Relaxed structures: Ba3Hf2S7

In Ba3Hf2S7, every Hf atom was replaced by Ti or Sn. Each began in the structure of Ba3Hf2S7, and the atoms and the lattice relaxed within its symmetry.

Ba3Hf2S7 (I4/mmm), relaxed in optB88-vdW (CP2K):
{"group": "I4/mmm", "cell": {"a": 4.978, "c": 25.822}, "sites": [["Ba", "2a", 0, 0, 0], ["Ba", "4e", 0, 0, 0.182], ["Hf", "4e", 0, 0, 0.4008], ["S", "2b", 0, 0, 0.5], ["S", "4e", 0, 0, 0.3034], ["S", "8g", 0, 0.5, 0.0955]]}

Ba3Ti2S7 (I4/mmm), relaxed in optB88-vdW (CP2K):
{"group": "I4/mmm", "cell": {"a": 4.811, "c": 25.555}, "sites": [["Ba", "2a", 0, 0, 0], ["Ba", "4e", 0, 0, 0.1819], ["S", "2b", 0, 0, 0.5], ["S", "4e", 0, 0, 0.3059], ["S", "8g", 0, 0.5, 0.0948], ["Ti", "4e", 0, 0, 0.4017]]}

Ba3Sn2S7 (I4/mmm), unstable to distortion according to a learned potential, relaxed in PBEsol (our DFT code):
{"group": "I4/mmm", "cell": {"a": 4.985, "c": 25.084}, "sites": [["Ba", "2a", 0, 0, 0], ["Ba", "4e", 0, 0, 0.1754], ["S", "2b", 0, 0, 0.5], ["S", "4e", 0, 0, 0.2968], ["S", "8g", 0, 0.5, 0.0883], ["Sn", "4e", 0, 0, 0.3942]]}

Ba3Sn2S7 (I4/mmm), unstable to distortion according to a learned potential, relaxed in optB88-vdW (CP2K):
{"group": "I4/mmm", "cell": {"a": 5.093, "c": 25.808}, "sites": [["Ba", "2a", 0, 0, 0], ["Ba", "4e", 0, 0, 0.1759], ["S", "2b", 0, 0, 0.5], ["S", "4e", 0, 0, 0.2974], ["S", "8g", 0, 0.5, 0.0884], ["Sn", "4e", 0, 0, 0.3936]]}

Ba3Ti2S7 (I4/mmm), held on the lattice of Ba3Hf2S7, relaxed in r2SCAN (our DFT code):
{"group": "I4/mmm", "cell": {"a": 4.975, "c": 25.662}, "sites": [["Ba", "2a", 0, 0, 0], ["Ba", "4e", 0, 0, 0.1781], ["S", "2b", 0, 0, 0.5], ["S", "4e", 0, 0, 0.3084], ["S", "8g", 0, 0.5, 0.0943], ["Ti", "4e", 0, 0, 0.4024]]}

Ba3Ti2S7 (I4/mmm), held on the lattice of Ba3Hf2S7, relaxed in PBEsol (our DFT code):
{"group": "I4/mmm", "cell": {"a": 4.925, "c": 25.292}, "sites": [["Ba", "2a", 0, 0, 0], ["Ba", "4e", 0, 0, 0.1778], ["S", "2b", 0, 0, 0.5], ["S", "4e", 0, 0, 0.3076], ["S", "8g", 0, 0.5, 0.0941], ["Ti", "4e", 0, 0, 0.4022]]}

Ba3Ti2S7 (I4/mmm), held on the lattice of Ba3Hf2S7, relaxed in optB88-vdW (CP2K):
{"group": "I4/mmm", "cell": {"a": 4.979, "c": 25.821}, "sites": [["Ba", "2a", 0, 0, 0], ["Ba", "4e", 0, 0, 0.1793], ["S", "2b", 0, 0, 0.5], ["S", "4e", 0, 0, 0.308], ["S", "8g", 0, 0.5, 0.0941], ["Ti", "4e", 0, 0, 0.4025]]}
